Relaxed structures: CsCaMnCl6

One point defect at a time was put into CsCaMnCl6: Cl interstitial; Cs interstitial; Cu interstitial. The perfect cell has 27 atoms. Its lattice was held, and the atoms relaxed.

A neutral Cl interstitial in CsCaMnCl6 (C2), 27-atom cell, spin-polarized, relaxed in r2SCAN:
28
Lattice="-6.6217 0 -7.6974 -3.8451 -5.5891 7.7494 -3.8451 5.5891 7.7494" pbc="T T T"
Cl -4.257 -0.003 -4.618
Cl -6.2 2.081 -2.289
Cl -9.05 -3.169 -2.227
Cs -7.414 -0.446 -0.038
Cl -3.489 1.485 0.017
Cs -10.031 5.143 0.125
Cl -4.837 -0.728 2.328
Cl -8.395 2.421 2.314
Cl -11.244 -3.508 2.376
Cl -11.118 -0.301 2.378
Ca -3.692 1.817 2.693
Cl -8.471 -1.966 3.198
Cl -4.857 -3.788 3.285
Mn -7.011 3.677 3.772
Mn -10.645 -1.954 3.918
Ca -10.645 1.997 3.918
Mn -3.812 -1.912 4.012
Cl -5.966 1.801 4.499
Cl -2.721 -0.003 4.652
Ca -7.131 -3.772 5.091
Cl -10.171 -0.301 5.458
Cl -5.986 4.861 5.456
Cl -5.598 -1.63 5.737
Cl -9.086 3.222 5.682
Cs -7.334 0.817 7.767
Cl -9.07 -1.63 9.796
Cl -5.582 3.222 9.852
Cl -6.197 -1.966 12.336

A neutral Cl interstitial in CsCaMnCl6 (C2), 27-atom cell, spin-polarized, relaxed in PBEsol:
28
Lattice="-6.5745 0 -7.5749 -3.7993 -5.5279 7.6103 -3.7993 5.5279 7.6103" pbc="T T T"
Cl -4.225 0.002 -4.564
Cl -6.135 2.054 -2.251
Cl -8.977 -3.112 -2.183
Cs -7.3 -0.455 -0.066
Cl -3.458 1.472 0.012
Cs -9.99 5.073 0.125
Cl -8.313 2.416 2.242
Cl -11.155 -3.474 2.31
Cl -4.762 -0.722 2.278
Cl -11.006 -0.302 2.31
Ca -3.653 1.808 2.658
Cl -8.399 -1.955 3.107
Cl -4.798 -3.746 3.233
Mn -6.941 3.643 3.676
Mn -10.545 -1.938 3.835
Ca -10.545 1.967 3.835
Mn -3.774 -1.885 3.958
Cl -5.917 1.782 4.401
Cl -2.691 0.002 4.587
Ca -7.063 -3.72 4.976
Cl -10.083 -0.302 5.36
Cl -5.953 4.806 5.356
Cl -5.55 -1.59 5.632
Cl -8.995 3.154 5.596
Cs -7.257 0.82 7.622
Cl -8.964 -1.59 9.612
Cl -5.519 3.154 9.648
Cl -6.116 -1.955 12.137

A neutral Cs interstitial in CsCaMnCl6 (C2), 27-atom cell, spin-polarized, relaxed in r2SCAN:
28
Lattice="-6.6217 0 -7.6974 -3.8451 -5.5891 7.7494 -3.8451 5.5891 7.7494" pbc="T T T"
Cl -5.266 -1.737 -2.305
Cl -8.793 3.44 -2.134
Cs -7.42 0.205 -0.001
Cs -3.489 0.638 0.017
Cl -5.08 3.177 2.063
Cl -8.652 -2.149 2.221
Cl -1.711 -1.737 2.34
Cl -11.411 0.013 2.382
Cl -4.72 -3.495 2.515
Cl -8.219 2.07 2.674
Cl -5.002 -0.328 2.856
Ca -7.175 -3.621 3.832
Mn -3.761 -1.946 3.909
Mn -10.645 -1.817 3.918
Ca -10.645 2.098 3.918
Mn -7.061 3.643 3.875
Ca -3.648 1.968 3.952
Cl -5.821 5.261 4.928
Cl -2.604 -3.52 5.11
Cl -3.019 -0.313 5.345
Cl -6.103 2.094 5.269
Cl -9.373 -3.533 5.372
Cl -9.879 0.013 5.454
Cl -5.743 -2.412 5.722
Cs -7.334 -0.082 7.767
Cs -13.87 0.205 7.837
Cl -5.295 -3.533 10.162
Cl -11.649 -0.313 10.188

A neutral Cs interstitial in CsCaMnCl6 (C2), 27-atom cell, spin-polarized, relaxed in PBEsol:
28
Lattice="-6.5745 0 -7.5749 -3.7993 -5.5279 7.6103 -3.7993 5.5279 7.6103" pbc="T T T"
Cl -9.076 -3.419 -2.409
Cl -8.679 3.412 -2.086
Cs -7.293 0.078 -0.018
Cs -3.458 0.847 0.012
Cl -5 3.191 1.999
Cl -8.611 -2.116 2.145
Cl -1.663 -1.749 2.322
Cl -4.616 -3.484 2.508
Cl -11.446 -0.144 2.467
Cl -8.214 2.109 2.468
Cl -4.889 -0.302 2.752
Ca -7.06 -3.551 3.713
Mn -10.545 -1.865 3.835
Ca -10.545 2.034 3.835
Mn -7.041 3.627 3.752
Mn -3.675 -1.901 3.882
Ca -3.655 1.977 3.92
Cl -5.826 5.226 4.882
Cl -6.1 2.044 5.125
Cl -9.349 -3.527 5.168
Cl -9.643 -0.144 5.202
Cl -3.037 -0.238 5.336
Cl -9.052 3.779 5.312
Cl -5.715 -2.337 5.635
Cs -7.257 0.018 7.622
Cs -13.796 0.078 7.688
Cl -11.477 -0.238 9.908
Cl -5.166 -3.527 10.076

A neutral Cu interstitial in CsCaMnCl6 (C2), 27-atom cell, spin-polarized, relaxed in r2SCAN:
28
Lattice="-6.6217 0 -7.6974 -3.8451 -5.5891 7.7494 -3.8451 5.5891 7.7494" pbc="T T T"
Cl -6.074 1.822 -2.783
Cl -8.939 -3.355 -1.997
Cl -2.872 0.417 -1.208
Cs -7.088 -0.064 -0.008
Cs -10.051 4.994 -0.009
Cl -11.408 -0.364 2.317
Cl -8.567 2.041 2.322
Cl -8.666 -2.085 2.532
Cl -4.936 -0.595 2.631
Cl -4.732 -3.926 3.352
Ca -3.721 1.71 3.362
Mn -10.605 -1.948 3.765
Mn -7.545 3.518 3.88
Mn -3.499 -2.001 4.041
Ca -10.746 1.747 4.013
Ca -7.212 -3.618 4.349
Cl -12.657 -2.033 4.79
Cl -5.658 2.699 5.013
Cl -2.899 -0.035 5.262
Cl -9.766 -0.319 5.414
Cl -9.223 3.412 5.573
Cl -6.238 -1.786 6.115
Cu -6.594 -3.264 7.795
Cs -7.496 1.001 7.828
Cl -8.361 -2.396 8.961
Cl -5.303 -3.946 9.556
Cl -5.57 3.347 10.081
Cl -11.487 -0.101 10.376

A neutral Cu interstitial in CsCaMnCl6 (C2), 27-atom cell, spin-polarized, relaxed in PBEsol:
28
Lattice="-6.5745 0 -7.5749 -3.7993 -5.5279 7.6103 -3.7993 5.5279 7.6103" pbc="T T T"
Cl -6.069 1.801 -2.78
Cl -8.997 -3.281 -2.013
Cl -2.994 0.307 -1.197
Cs -6.85 0.128 0.05
Cs -10.107 4.932 0.042
Cl -4.633 2.888 1
Cl -11.286 -0.303 2.218
Cl -8.525 2.177 2.272
Cl -8.521 -1.98 2.52
Cl -4.884 -0.644 2.721
Ca -3.613 1.739 3.166
Cl -4.674 -3.803 3.285
Mn -10.542 -1.94 3.611
Ca -10.657 1.753 3.91
Mn -7.492 3.551 3.91
Mn -3.586 -1.979 4.075
Ca -7.172 -3.518 4.395
Cl -12.591 -1.993 4.676
Cl -5.613 2.566 4.85
Cl -2.731 -0.112 5.033
Cl -9.761 -0.312 5.325
Cl -9.169 3.319 5.552
Cl -5.78 -1.824 5.969
Cu -6.466 -3.288 7.602
Cs -7.415 0.723 7.621
Cl -5.082 -3.701 9.392
Cl -5.622 3.301 9.926
Cl -11.261 -0.048 10.254
